Relaxed structures: NiPt

Films of NiPt with (11-20) faces were cut to different thicknesses. Each has the bulk's composition, and bare surfaces. Indices refer to the conventional cell of the ordered crystal (R-3m). On the cubic axes of the simpler crystal in which Ni and Pt aren't told apart, (11-20) is of the type {110}. The in-plane lattice was held at the bulk's, and all atoms relaxed.

The (11-20) surface of NiPt (R-3m), 5.4 Å film, spin-polarized, relaxed in PBE (VASP):
8
Lattice="4.5263 -0.0037 0 -1.6266 4.4149 0 0 0 17.0706" pbc="T T F"
Pt -0.813 2.207 6.533
Ni 2.263 -0.002 6.739
Pt 0 0 7.789
Ni 1.45 2.206 7.812
Ni 2.263 -0.002 9.259
Pt -0.813 2.207 9.282
Ni 1.45 2.206 10.331
Pt 0 0 10.538

The (11-20) surface of NiPt (R-3m), 6.8 Å film, spin-polarized, relaxed in PBE (VASP):
10
Lattice="4.5263 -0.0037 0 -1.6266 4.4149 0 0 0 18.4274" pbc="T T F"
Pt -0.813 2.207 6.566
Ni 2.263 -0.002 6.743
Pt 0 0 7.786
Ni 1.45 2.206 7.84
Ni 2.263 -0.002 9.214
Pt -0.813 2.207 9.214
Pt 0 0 10.641
Ni 1.45 2.206 10.587
Ni 2.263 -0.002 11.684
Pt -0.813 2.207 11.861

The (11-20) surface of NiPt (R-3m), 8.1 Å film, spin-polarized, relaxed in PBE (VASP):
12
Lattice="4.5263 -0.0037 0 -1.6266 4.4149 0 0 0 19.7843" pbc="T T F"
Pt -0.813 2.207 6.543
Ni 2.263 -0.002 6.743
Pt 0 0 7.803
Ni 1.45 2.206 7.857
Ni 2.263 -0.002 9.229
Pt -0.813 2.207 9.214
Pt 0 0 10.57
Ni 1.45 2.206 10.556
Ni 2.263 -0.002 11.928
Pt -0.813 2.207 11.981
Ni 1.45 2.206 13.041
Pt 0 0 13.241

The (11-20) surface of NiPt (R-3m), 9.5 Å film, spin-polarized, relaxed in PBE (VASP):
14
Lattice="4.5263 -0.0037 0 -1.6266 4.4149 0 0 0 21.1411" pbc="T T F"
Pt -0.813 2.207 6.567
Ni 2.263 -0.002 6.751
Pt 0 0 7.788
Ni 1.45 2.206 7.857
Pt -0.813 2.207 9.234
Ni 2.263 -0.002 9.255
Pt 0 0 10.571
Ni 1.45 2.206 10.571
Ni 2.263 -0.002 11.886
Pt -0.813 2.207 11.908
Ni 1.45 2.206 13.284
Pt 0 0 13.353
Ni 2.263 -0.002 14.39
Pt -0.813 2.207 14.574
